Relaxed structures: MoRe3S4Te4

In MoRe3S4Te4, one S atom in 8 (next to 3 Re) was replaced by P, Cl or Br. All runs used one cell of 24 atoms, in which the atoms and the lattice relaxed.

P substituting for S (next to 3 Re) in MoRe3S4Te4 (R3m), 1 in 8, relaxed in r2SCAN (VASP):
{"group": "R3m", "cell": {"a": 7.13, "c": 35.822}, "sites": [["Mo", "3a", 0, 0, 0.4521], ["Mo", "3a", 0, 0, 0.9529], ["P", "3a", 0, 0, 0.5646], ["Re", "9b", 0.0744, 0.5372, 0.1824], ["Re", "9b", 0.0745, 0.5372, 0.6832], ["S", "3a", 0, 0, 0.064], ["S", "9b", 0.0129, 0.5065, 0.3127], ["S", "9b", 0.0133, 0.5067, 0.8122], ["Te", "3a", 0, 0, 0.3149], ["Te", "3a", 0, 0, 0.8139], ["Te", "9b", 0.006, 0.503, 0.0613], ["Te", "9b", 0.0106, 0.5053, 0.5608]]}

P substituting for S (next to 3 Re) in MoRe3S4Te4 (R3m), 1 in 8, relaxed in PBEsol (VASP):
{"group": "R3m", "cell": {"a": 7.055, "c": 35.274}, "sites": [["Mo", "3a", 0, 0, 0.4517], ["Mo", "3a", 0, 0, 0.9524], ["P", "3a", 0, 0, 0.5659], ["Re", "9b", 0.0733, 0.5366, 0.1825], ["Re", "9b", 0.0736, 0.5368, 0.6831], ["S", "3a", 0, 0, 0.0649], ["S", "9b", 0.0173, 0.5086, 0.3122], ["S", "9b", 0.0175, 0.5087, 0.8119], ["Te", "3a", 0, 0, 0.3144], ["Te", "3a", 0, 0, 0.8135], ["Te", "9b", 0.0038, 0.5019, 0.0616], ["Te", "9b", 0.0081, 0.504, 0.5611]]}

Cl substituting for S (next to 3 Re) in MoRe3S4Te4 (R3m), 1 in 8, relaxed in r2SCAN (VASP):
{"group": "R3m", "cell": {"a": 7.152, "c": 35.549}, "sites": [["Cl", "3a", 0, 0, 0.5666], ["Mo", "3a", 0, 0, 0.4522], ["Mo", "3a", 0, 0, 0.9517], ["Re", "9b", 0.072, 0.536, 0.1831], ["Re", "9b", 0.0738, 0.5369, 0.6828], ["S", "3a", 0, 0, 0.0638], ["S", "9b", 0.0119, 0.506, 0.3122], ["S", "9b", 0.0119, 0.506, 0.8125], ["Te", "3a", 0, 0, 0.3141], ["Te", "3a", 0, 0, 0.8139], ["Te", "9b", 0.0044, 0.5022, 0.5609], ["Te", "9b", 0.0062, 0.5031, 0.0611]]}

Cl substituting for S (next to 3 Re) in MoRe3S4Te4 (R3m), 1 in 8, relaxed in PBEsol (VASP):
{"group": "R3m", "cell": {"a": 7.079, "c": 35.066}, "sites": [["Cl", "3a", 0, 0, 0.5669], ["Mo", "3a", 0, 0, 0.4519], ["Mo", "3a", 0, 0, 0.9514], ["Re", "9b", 0.0713, 0.5357, 0.1832], ["Re", "9b", 0.073, 0.5365, 0.6828], ["S", "3a", 0, 0, 0.0647], ["S", "9b", 0.0159, 0.5079, 0.3119], ["S", "9b", 0.016, 0.508, 0.8121], ["Te", "3a", 0, 0, 0.3137], ["Te", "3a", 0, 0, 0.8134], ["Te", "9b", 0.0024, 0.5012, 0.5613], ["Te", "9b", 0.004, 0.502, 0.0614]]}

Br substituting for S (next to 3 Re) in MoRe3S4Te4 (R3m), 1 in 8, relaxed in r2SCAN (VASP):
{"group": "R3m", "cell": {"a": 7.174, "c": 35.566}, "sites": [["Br", "3a", 0, 0, 0.5701], ["Mo", "3a", 0, 0, 0.452], ["Mo", "3a", 0, 0, 0.9516], ["Re", "9b", 0.0714, 0.5357, 0.1827], ["Re", "9b", 0.074, 0.537, 0.6828], ["S", "3a", 0, 0, 0.0638], ["S", "9b", 0.0103, 0.5052, 0.3124], ["S", "9b", 0.0112, 0.5056, 0.8123], ["Te", "3a", 0, 0, 0.3143], ["Te", "3a", 0, 0, 0.8134], ["Te", "9b", 0.0056, 0.5028, 0.5604], ["Te", "9b", 0.0065, 0.5032, 0.061]]}

Br substituting for S (next to 3 Re) in MoRe3S4Te4 (R3m), 1 in 8, relaxed in PBEsol (VASP):
{"group": "R3m", "cell": {"a": 7.097, "c": 35.081}, "sites": [["Br", "3a", 0, 0, 0.4293], ["Mo", "3a", 0, 0, 0.0487], ["Mo", "3a", 0, 0, 0.5484], ["Re", "9b", 0.202, 0.404, 0.1506], ["Re", "9b", 0.2032, 0.4065, 0.6505], ["S", "3a", 0, 0, 0.9353], ["S", "9b", 0.1739, 0.3477, 0.0213], ["S", "9b", 0.1743, 0.3487, 0.5214], ["Te", "3a", 0, 0, 0.1872], ["Te", "3a", 0, 0, 0.6861], ["Te", "9b", 0.1684, 0.3368, 0.7726], ["Te", "9b", 0.1687, 0.3374, 0.272]]}
